Relaxed structures: Ag3Pt

Films of Ag3Pt with (111) faces were cut to different thicknesses. Each has the bulk's composition, and bare surfaces. The in-plane lattice was held at the bulk's, and all atoms relaxed.

The (111) surface of Ag3Pt (Pm-3m), 4.6 Å film, relaxed in PBEsol (Quantum ESPRESSO):
8
Lattice="5.672 0 0 -2.836 4.9121 0 0 0 15.3144" pbc="T T F"
Ag 4.254 0.835 6.445
Ag -0.014 3.266 6.445
Ag 2.851 3.266 6.445
Pt 1.418 0.819 6.67
Pt 1.418 4.093 8.644
Ag -0.014 1.646 8.869
Ag 2.851 1.646 8.869
Ag -1.418 4.077 8.869

The (111) surface of Ag3Pt (Pm-3m), 4.6 Å film, relaxed in LDA (SIESTA):
8
Lattice="5.6233 0 0 -2.8116 4.8699 0 0 0 15.3144" pbc="T T F"
Ag 4.217 0.827 6.451
Ag -0.014 3.239 6.451
Ag 2.825 3.239 6.451
Pt 1.406 0.812 6.69
Pt 1.406 4.058 8.624
Ag -0.014 1.631 8.863
Ag 2.825 1.631 8.863
Ag -1.406 4.042 8.863

The (111) surface of Ag3Pt (Pm-3m), 6.9 Å film, relaxed in PBEsol (Quantum ESPRESSO):
12
Lattice="5.672 0 0 -2.836 4.9121 0 0 0 17.6287" pbc="T T F"
Ag 4.254 0.814 6.479
Ag 0.004 3.277 6.479
Ag 2.832 3.277 6.479
Pt 1.418 0.819 6.591
Ag 0 1.637 8.814
Ag 2.836 1.637 8.814
Ag -1.418 4.093 8.814
Pt 1.418 4.093 8.814
Pt -1.418 2.456 11.038
Ag 1.418 2.461 11.15
Ag 0.004 4.91 11.15
Ag 2.832 4.91 11.15

The (111) surface of Ag3Pt (Pm-3m), 6.9 Å film, relaxed in LDA (SIESTA):
12
Lattice="5.6233 0 0 -2.8116 4.8699 0 0 0 17.6287" pbc="T T F"
Ag 4.217 0.806 6.496
Ag 0.005 3.249 6.496
Ag 2.807 3.249 6.496
Pt 1.406 0.812 6.615
Ag 0 1.623 8.814
Ag 2.812 1.623 8.814
Ag -1.406 4.058 8.814
Pt 1.406 4.058 8.814
Pt -1.406 2.435 11.014
Ag 1.406 2.441 11.132
Ag 0.005 4.867 11.132
Ag 2.807 4.867 11.132

The (111) surface of Ag3Pt (Pm-3m), 9.3 Å film, relaxed in PBEsol (Quantum ESPRESSO):
16
Lattice="5.672 0 0 -2.836 4.9121 0 0 0 19.9431" pbc="T T F"
Ag 4.254 0.815 6.475
Ag 0.003 3.277 6.475
Ag 2.833 3.277 6.475
Pt 1.418 0.819 6.622
Ag -0.016 1.647 8.827
Ag 2.852 1.647 8.827
Ag -1.418 4.075 8.827
Pt 1.418 4.093 8.792
Ag 1.418 2.475 11.116
Ag 0.016 4.903 11.116
Ag 2.82 4.903 11.116
Pt -1.418 2.456 11.151
Pt 1.418 0.819 13.321
Ag 4.254 0.822 13.468
Ag -0.003 3.273 13.468
Ag 2.839 3.273 13.468

The (111) surface of Ag3Pt (Pm-3m), 9.3 Å film, relaxed in LDA (SIESTA):
16
Lattice="5.6233 0 0 -2.8116 4.8699 0 0 0 19.9431" pbc="T T F"
Ag 4.217 0.807 6.505
Ag 0.004 3.249 6.505
Ag 2.808 3.249 6.505
Pt 1.406 0.812 6.658
Ag -0.016 1.633 8.839
Ag 2.828 1.633 8.839
Ag -1.406 4.039 8.839
Pt 1.406 4.058 8.799
Pt -1.406 2.435 11.144
Ag 1.406 2.454 11.104
Ag 0.016 4.86 11.104
Ag 2.795 4.86 11.104
Pt 1.406 0.812 13.285
Ag 4.217 0.816 13.438
Ag -0.004 3.244 13.438
Ag 2.815 3.244 13.438
